Relaxed structures: Al3PAsSb

Shear strain was applied to Al3PAsSb between [0001] and [11-20]. The strain is the decrease of the right angle between them, in hundredths of a radian. Indices refer to the conventional cell of the ordered crystal (P3m1). Only the atoms relaxed in the strained cells.

Al3PAsSb (P3m1), +0.75% shear strain between [0001] and [11-20], relaxed in r2SCAN (VASP):
6
Lattice="0.0076 2.0398 -3.533 0.0076 2.0398 3.533 10.0374 0.0376 0" pbc="T T T"
Al 6.922 2.066 -1.178
P 9.292 2.076 -1.178
As 2.423 4.087 0
Al 9.997 4.116 0
Al 3.205 2.047 1.178
Sb 5.863 2.067 1.178

Al3PAsSb (P3m1), +0.75% shear strain between [0001] and [11-20], relaxed in PBEsol (VASP):
6
Lattice="0.0076 2.038 -3.5299 0.0076 2.038 3.5299 10.0284 0.0376 0" pbc="T T T"
Al 6.918 2.064 -1.177
P 9.289 2.075 -1.177
As 2.42 4.083 0
Al 9.983 4.113 0
Al 3.203 2.044 1.177
Sb 5.855 2.066 1.177

Al3PAsSb (P3m1), +1.5% shear strain between [0001] and [11-20], relaxed in r2SCAN (VASP):
6
Lattice="0.0153 2.0398 -3.533 0.0153 2.0398 3.533 10.0374 0.0753 0" pbc="T T T"
Al 6.929 2.092 -1.178
P 9.299 2.112 -1.178
As 2.438 4.095 0
Al 10.012 4.152 0
Al 3.213 2.054 1.178
Sb 5.87 2.095 1.178

Al3PAsSb (P3m1), +1.5% shear strain between [0001] and [11-20], relaxed in PBEsol (VASP):
6
Lattice="0.0153 2.038 -3.5299 0.0153 2.038 3.5299 10.0284 0.0752 0" pbc="T T T"
Al 6.926 2.091 -1.177
P 9.296 2.111 -1.177
As 2.435 4.09 0
Al 9.998 4.149 0
Al 3.21 2.051 1.177
Sb 5.863 2.094 1.177

Al3PAsSb (P3m1), +2.25% shear strain between [0001] and [11-20], relaxed in r2SCAN (VASP):
6
Lattice="0.0229 2.0398 -3.533 0.0229 2.0398 3.533 10.0374 0.1129 0" pbc="T T T"
Al 6.937 2.118 -1.178
P 9.307 2.148 -1.178
As 2.454 4.102 0
Al 10.028 4.189 0
Al 3.22 2.061 1.178
Sb 5.878 2.122 1.178

Al3PAsSb (P3m1), +2.25% shear strain between [0001] and [11-20], relaxed in PBEsol (VASP):
6
Lattice="0.0229 2.038 -3.5299 0.0229 2.038 3.5299 10.0284 0.1128 0" pbc="T T T"
Al 6.934 2.117 -1.176
P 9.304 2.148 -1.177
As 2.45 4.097 0
Al 10.014 4.186 0
Al 3.218 2.057 1.177
Sb 5.87 2.122 1.177
